Trigonal TaWCo3Cu from first principles

The starting structure is that of TaCo2 (Fd-3m), with 1/4 of the Co replaced by Cu and 1/2 of the Ta replaced by W in one ordered arrangement.

LDA: plane-wave DFT (VASP), gave the structure
MACE-MPA-0: machine-learned potential, relaxed for itself

Computing times, on virtual CPUs of a shared server
Method | k-points | One run
LDA (VASP) | 10×10×10 | 3.6 min on 1 CPU
r2SCAN (VASP) | 10×10×10 | 4.9 min on 4 CPUs
MACE-MPA-0 | n/a | under 1 s on 1 CPU
One run is the wall time to compute the 6-atom cell from scratch, at fixed geometry with those k-points, plus any analysis of its bands, orbitals and charges, which differs between methods.

The density of states is a broadened average over interpolated bands, and can be 20% or more from the value at the Fermi level itself. The properties listed below are for a state with no moment on Co. The k-mesh alone can make changes of about 3% in the density of states, so its trend here is hardly resolved.

data_TaWCo3Cu
_symmetry_space_group_name_H-M 'R3m'
_symmetry_Int_Tables_number 160
_cell_length_a 4.687
_cell_length_b 4.687
_cell_length_c 11.234
_cell_angle_alpha 90
_cell_angle_beta 90
_cell_angle_gamma 120
loop_
_atom_site_label
_atom_site_fract_x
_atom_site_fract_y
_atom_site_fract_z
Co1 0.1668 0.3336 0.2069
Cu1 0 0 0.3731
Ta1 0 0 0.7521
W1 0 0 0.0041

Formation energy (eV/atom): LDA gives −0.064, MACE-MPA-0 gives 0.013
Volume per atom (Å³): LDA gives 11.87, MACE-MPA-0 gives 12.58
Bulk modulus (GPa): MACE-MPA-0 gives 230
Density of states at E_F (states/eV per atom): LDA gives 1.32

It has no band gap in LDA, and the states at the Fermi level are mainly Co d.

At 0 K, MACE-MPA-0 finds no imaginary vibration in a supercell of 48 atoms.